Relaxed structures: CH3Br

In CH3Br, every C atom was replaced by Si, Ge, Sn or Pb. Each began in the structure of CH3Br, and the atoms and the lattice relaxed within its symmetry.

CH3Br (Cmc21), relaxed in HSE06+D3 (VASP):
{"group": "Cmc2_1", "cell": {"a": 6.637, "b": 5.36, "c": 7.834}, "sites": [["Br", "4a", 0, 0.1304, 0.2489], ["C", "4a", 0, 0.3837, 0.4255], ["H", "4a", 0, 0.4358, 0.8629], ["H", "8b", 0.1354, 0.3578, 0.5012]]}

CH3Br (Cmc21), relaxed in rVV10 (our DFT code):
{"group": "Cmc2_1", "cell": {"a": 6.454, "b": 5.188, "c": 7.618}, "sites": [["Br", "4a", 0, 0.119, 0.242], ["C", "4a", 0, 0.388, 0.4274], ["H", "4a", 0, 0.4258, 0.8608], ["H", "8b", 0.1407, 0.3596, 0.5047]]}

CH3Br (Cmc21), relaxed in r2SCAN+D3(BJ) (our DFT code):
{"group": "Cmc2_1", "cell": {"a": 6.506, "b": 5.214, "c": 7.631}, "sites": [["Br", "4a", 0, 0.1214, 0.2446], ["C", "4a", 0, 0.3853, 0.4267], ["H", "4a", 0, 0.4305, 0.8609], ["H", "8b", 0.1384, 0.358, 0.5037]]}

CH3Br (Cmc21), relaxed in LDA (VASP):
{"group": "Cmc2_1", "cell": {"a": 6.194, "b": 4.952, "c": 7.304}, "sites": [["Br", "4a", 0, 0.1117, 0.2379], ["C", "4a", 0, 0.387, 0.4264], ["H", "4a", 0, 0.4152, 0.8579], ["H", "8b", 0.1475, 0.3593, 0.5087]]}

CH3Br (Cmc21), relaxed in PBEsol+D3(BJ) (SIESTA):
{"group": "Cmc2_1", "cell": {"a": 6.248, "b": 5.009, "c": 7.428}, "sites": [["Br", "4a", 0, 0.1148, 0.2389], ["C", "4a", 0, 0.3866, 0.426], ["H", "4a", 0, 0.4135, 0.8581], ["H", "8b", 0.1489, 0.3581, 0.5083]]}

SiH3Br (Cmc21), relaxed in HSE06+D3 (VASP):
{"group": "Cmc2_1", "cell": {"a": 7.286, "b": 5.801, "c": 8.728}, "sites": [["Br", "4a", 0, 0.1665, 0.2347], ["H", "4a", 0, 0.3438, 0.8517], ["H", "8b", 0.1676, 0.3845, 0.5146], ["Si", "4a", 0, 0.4267, 0.4242]]}

SiH3Br (Cmc21), relaxed in rVV10 (our DFT code):
{"group": "Cmc2_1", "cell": {"a": 6.917, "b": 5.636, "c": 8.601}, "sites": [["Br", "4a", 0, 0.1606, 0.2313], ["H", "4a", 0, 0.3273, 0.8487], ["H", "8b", 0.178, 0.392, 0.5169], ["Si", "4a", 0, 0.4377, 0.4258]]}

SiH3Br (Cmc21), relaxed in r2SCAN+D3(BJ) (our DFT code):
{"group": "Cmc2_1", "cell": {"a": 7.011, "b": 5.683, "c": 8.643}, "sites": [["Br", "4a", 0, 0.1635, 0.2336], ["H", "4a", 0, 0.3348, 0.8503], ["H", "8b", 0.1743, 0.3885, 0.5157], ["Si", "4a", 0, 0.4318, 0.4245]]}

SiH3Br (Cmc21), relaxed in LDA (VASP):
{"group": "Cmc2_1", "cell": {"a": 6.635, "b": 5.386, "c": 8.277}, "sites": [["Br", "4a", 0, 0.1744, 0.2233], ["H", "4a", 0, 0.2974, 0.8482], ["H", "8b", 0.1882, 0.3964, 0.5197], ["Si", "4a", 0, 0.4546, 0.4287]]}

SiH3Br (Cmc21), relaxed in PBEsol+D3(BJ) (SIESTA):
{"group": "Cmc2_1", "cell": {"a": 6.855, "b": 5.409, "c": 7.991}, "sites": [["Br", "4a", 0, 0.1682, 0.2189], ["H", "4a", 0, 0.3, 0.8393], ["H", "8b", 0.1849, 0.3966, 0.5248], ["Si", "4a", 0, 0.4575, 0.4319]]}

GeH3Br (Cmc21), relaxed in HSE06+D3 (VASP):
{"group": "Cmc2_1", "cell": {"a": 7.397, "b": 5.817, "c": 8.679}, "sites": [["Br", "4a", 0, 0.1637, 0.2286], ["Ge", "4a", 0, 0.4364, 0.4288], ["H", "4a", 0, 0.3336, 0.8469], ["H", "8b", 0.1717, 0.3851, 0.5177]]}

GeH3Br (Cmc21), relaxed in rVV10 (our DFT code):
{"group": "Cmc2_1", "cell": {"a": 7.06, "b": 5.635, "c": 8.484}, "sites": [["Br", "4a", 0, 0.1522, 0.2236], ["Ge", "4a", 0, 0.4473, 0.4318], ["H", "4a", 0, 0.3176, 0.8411], ["H", "8b", 0.1828, 0.3905, 0.5216]]}

GeH3Br (Cmc21), relaxed in r2SCAN+D3(BJ) (our DFT code):
{"group": "Cmc2_1", "cell": {"a": 7.134, "b": 5.684, "c": 8.545}, "sites": [["Br", "4a", 0, 0.1579, 0.227], ["Ge", "4a", 0, 0.4408, 0.4298], ["H", "4a", 0, 0.3261, 0.8444], ["H", "8b", 0.178, 0.3875, 0.5193]]}

GeH3Br (Cmc21), relaxed in LDA (VASP):
{"group": "Cmc2_1", "cell": {"a": 6.894, "b": 5.414, "c": 8.007}, "sites": [["Br", "4a", 0, 0.1554, 0.2158], ["Ge", "4a", 0, 0.4611, 0.4365], ["H", "4a", 0, 0.2998, 0.8326], ["H", "8b", 0.1895, 0.3933, 0.5274]]}

GeH3Br (Cmc21), relaxed in PBEsol+D3(BJ) (SIESTA):
{"group": "Cmc2_1", "cell": {"a": 6.911, "b": 5.43, "c": 7.979}, "sites": [["Br", "4a", 0, 0.1545, 0.2144], ["Ge", "4a", 0, 0.4666, 0.4389], ["H", "4a", 0, 0.2978, 0.8302], ["H", "8b", 0.1905, 0.3951, 0.5281]]}

SnH3Br (Cmc21), relaxed in HSE06+D3 (VASP):
{"group": "Cmc2_1", "cell": {"a": 7.915, "b": 5.938, "c": 8.759}, "sites": [["Br", "4a", 0, 0.1862, 0.2124], ["H", "4a", 0, 0.2893, 0.8386], ["H", "8b", 0.1825, 0.3864, 0.5238], ["Sn", "4a", 0, 0.4695, 0.4411]]}

SnH3Br (Cmc21), relaxed in rVV10 (our DFT code):
{"group": "Cmc2_1", "cell": {"a": 7.553, "b": 5.77, "c": 8.651}, "sites": [["Br", "4a", 0, 0.1677, 0.21], ["H", "4a", 0, 0.2802, 0.8295], ["H", "8b", 0.195, 0.3863, 0.5265], ["Sn", "4a", 0, 0.4808, 0.4473]]}

SnH3Br (Cmc21), relaxed in r2SCAN+D3(BJ) (our DFT code):
{"group": "Cmc2_1", "cell": {"a": 7.729, "b": 5.826, "c": 8.591}, "sites": [["Br", "4a", 0, 0.1819, 0.2099], ["H", "4a", 0, 0.2831, 0.8327], ["H", "8b", 0.1883, 0.3866, 0.5248], ["Sn", "4a", 0, 0.481, 0.4475]]}

SnH3Br (Cmc21), relaxed in LDA (VASP):
{"group": "Cmc2_1", "cell": {"a": 7.344, "b": 5.577, "c": 8.29}, "sites": [["Br", "4a", 0, 0.164, 0.2068], ["H", "4a", 0, 0.2741, 0.8204], ["H", "8b", 0.2012, 0.3849, 0.5299], ["Sn", "4a", 0, 0.4895, 0.4526]]}

SnH3Br (Cmc21), relaxed in PBEsol+D3(BJ) (SIESTA):
{"group": "Cmc2_1", "cell": {"a": 7.3, "b": 5.606, "c": 8.299}, "sites": [["Br", "4a", 0, 0.1587, 0.2072], ["H", "4a", 0, 0.2759, 0.8185], ["H", "8b", 0.2031, 0.3876, 0.531], ["Sn", "4a", 0, 0.4895, 0.452]]}

PbH3Br (Cmc21), relaxed in rVV10 (our DFT code):
{"group": "Cmc2_1", "cell": {"a": 7.465, "b": 5.818, "c": 8.725}, "sites": [["Br", "4a", 0, 0.1494, 0.2087], ["H", "4a", 0, 0.2779, 0.8189], ["H", "8b", 0.2049, 0.3907, 0.5296], ["Pb", "4a", 0, 0.4928, 0.4528]]}

PbH3Br (Cmc21), relaxed in r2SCAN+D3(BJ) (our DFT code):
{"group": "Cmc2_1", "cell": {"a": 7.605, "b": 5.836, "c": 8.709}, "sites": [["Br", "4a", 0, 0.1631, 0.2085], ["H", "4a", 0, 0.2806, 0.8243], ["H", "8b", 0.1975, 0.3887, 0.5266], ["Pb", "4a", 0, 0.4923, 0.4537]]}

PbH3Br (Cmc21), relaxed in LDA (VASP):
{"group": "Cmc2_1", "cell": {"a": 7.235, "b": 5.611, "c": 8.436}, "sites": [["Br", "4a", 0, 0.1434, 0.2057], ["H", "4a", 0, 0.2712, 0.8121], ["H", "8b", 0.2127, 0.3865, 0.5343], ["Pb", "4a", 0, 0.4916, 0.4532]]}

PbH3Br (Cmc21), relaxed in PBEsol+D3(BJ) (SIESTA):
{"group": "Cmc2_1", "cell": {"a": 7.147, "b": 5.638, "c": 8.402}, "sites": [["Br", "4a", 0, 0.1364, 0.2062], ["H", "4a", 0, 0.2759, 0.8102], ["H", "8b", 0.2146, 0.391, 0.5355], ["Pb", "4a", 0, 0.4905, 0.4522]]}
